Cs2InH4F (P4/mmm)

This crystal was derived from Cs2AlF5 (P4/mmm) by replacing 80% of the F by H in an ordered pattern, then replacing Al by In.

Structure relaxed by HSE06 in the program VASP. Relaxed separately: r2SCAN (VASP), the machine-learned potential SevenNet-0 and r2SCAN+D3(BJ) (VASP).

Computing times, on virtual CPUs of a shared AMD EPYC server
Method | k-points | One run
HSE06 (VASP) | 3×3×4 | 6.8 min on 8 CPUs
r2SCAN (VASP) | 4×4×7 | 5.1 min on 2 CPUs
r2SCAN+D3(BJ) (VASP) | 4×4×7 | 5.6 min on 4 CPUs
mTASK (VASP) | 4×4×7 | 11 min on 1 CPU
RS-DDH (VASP) | 3×3×4 | 2.8 min on 6 CPUs
HSE06+BSE (VASP) | 5×5×7 | 23 min on 16 CPUs
SevenNet-0 | n/a | under 1 s on 1 CPU
One run is the wall time to compute the 8-atom cell from scratch, at fixed geometry with those k-points, plus any analysis of its bands, orbitals and charges, which differs between methods. One run of RS-DDH (VASP) leaves out the run for its permittivity. Semilocal runs correct the energies, forces and stresses of HSE06 (VASP) for a coarse k-mesh, and a single run's time leaves them out. The time of a method with +BSE in its name includes its semilocal bands and screening, but not the run whose gap it borrows.

Optical values are for the mean permittivity over polarisations, from direct transitions, broadened by 0.1 eV or more, and lack excitons, local fields and phonons. They have a k-mesh of their own (10×10×18), which can leave them a few per cent off. For HSE06 they come from its own bands, often on a coarser mesh. The onset of absorption is not the band gap. In tests on known crystals, it was typically 23% too low in PBEsol and 8% too low in r2SCAN, but 9% too high with the hybrid HSE06. In tests on transparent crystals, the index at 589 nm was typically 11% too high in PBEsol and 6% too high in r2SCAN, and 3 or 4% off with the hybrid HSE06. In tests on known crystals, the index and extinction at 193 nm were typically 0.1 off, and at times 0.6. A method whose gap is too narrow can find absorption in a crystal that is really transparent at that wavelength. The HSE06 k-mesh is coarse, which can put its gap about 0.05 eV off.

Tetragonal, P4/mmm (No. 123), with a = 6.404 Å, c = 4.533 Å
F 1b (0, 0, 1/2)
H 4j (0.210, 0.210, 0)
In 1a (0, 0, 0)
Cs 2e (0, 1/2, 1/2)

In has 2 F at 2.27 and 4 H at 1.90 Å.

Property | HSE06 | r2SCAN | SevenNet-0 | r2SCAN+D3(BJ)
Band gap (eV) | 2.04 | 1.49 | n/a | 1.47
Formation energy (eV/atom) | −0.635 | −0.724 | −0.654 | −0.742
Volume per atom (Å³) | 23.24 | 22.85 | 23.73 | 22.39
Onset of strong absorption (10 per μm), in eV | 4.87 | 4.31 | n/a | n/a
Reflectance at 589 nm (%) | 6.4 | 7.7 | n/a | n/a
Refractive index at 589 nm | 1.68 | 1.77 | n/a | n/a
Extinction coefficient at 193 nm | 0.56 | 0.82 | n/a | n/a
Bulk modulus (GPa) | n/a | n/a | 16 | n/a
Harmonic-mean electron mass (m_e) | n/a | 0.481 | n/a | 0.478

In HSE06 the gap is indirect; the valence edge is mainly H s. mTASK in the program VASP disagrees on the band gap, giving 4.55 eV. The hybrid RS-DDH in the program VASP disagrees on the band gap, giving 3.24 eV. Excitons were added by the Bethe-Salpeter equation (HSE06+BSE, in VASP), on r2SCAN bands moved rigidly to the gap of HSE06. In tests, such excitons' binding energies lay 10 to 90% above those of published calculations. The ions are held still. In a polar crystal their screening weakens the real binding, at times severalfold if it is well under 1 eV. In HSE06+BSE, the lowest direct exciton's binding energy is 0.84 eV. The binding energy counts from the smallest direct gap, and that exciton is dark or weak.

At 0 K, PBEsol in the program VASP finds no imaginary vibration at the zone centre.